Relaxed structures: WMoO4

Sheets with different numbers of (100) layers were taken from layered WMoO4, stacked as in the bulk. Indices refer to the conventional cell of the ordered crystal (Cm). On the hexagonal axes of the simpler crystal in which Mo and W aren't told apart, (100) is of the type {0001}. Each sheet stands free in vacuum, and its atoms and in-plane lattice relaxed.

A sheet of WMoO4 (Cm), 3 layers, relaxed in PBE+D3(BJ):
18
Lattice="4.8839 0 0 0 2.8196 0 0 0 25.4463" pbc="T T F"
O 3.242 0 6.482
O 0.831 1.41 6.479
Mo 0.011 0 7.712
W 2.435 1.41 7.712
O 3.242 0 8.94
O 0.831 1.41 8.942
O 0.015 0 11.494
O 2.426 1.41 11.496
W 1.619 0 12.724
Mo 4.079 1.41 12.723
O 0.015 0 13.953
O 2.426 1.41 13.951
O 1.611 0 16.507
O 4.083 1.41 16.504
Mo 3.264 0 17.734
W 0.803 1.41 17.734
O 1.611 0 18.965
O 4.084 1.41 18.967

A sheet of WMoO4 (Cm), 5 layers, relaxed in PBE+D3(BJ):
30
Lattice="4.8837 0 0 0 2.8195 0 0 0 35.4333" pbc="T T F"
O 3.242 0 6.491
O 0.831 1.41 6.488
Mo 0.011 0 7.721
W 2.434 1.41 7.722
O 3.242 0 8.949
O 0.83 1.41 8.951
O 0.016 0 11.496
O 2.427 1.41 11.499
W 1.619 0 12.726
Mo 4.079 1.41 12.725
O 0.015 0 13.955
O 2.427 1.41 13.953
O 1.612 0 16.49
O 4.085 1.41 16.487
Mo 3.265 0 17.717
W 0.804 1.41 17.717
O 1.612 0 18.944
O 4.084 1.41 18.947
O 3.27 0 21.478
O 0.797 1.41 21.481
W 4.873 0 22.708
Mo 2.45 1.41 22.708
O 3.27 0 23.938
O 0.798 1.41 23.936
O 4.866 0 26.485
O 2.455 1.41 26.482
Mo 1.635 0 27.711
W 4.059 1.41 27.712
O 4.866 0 28.942
O 2.455 1.41 28.945
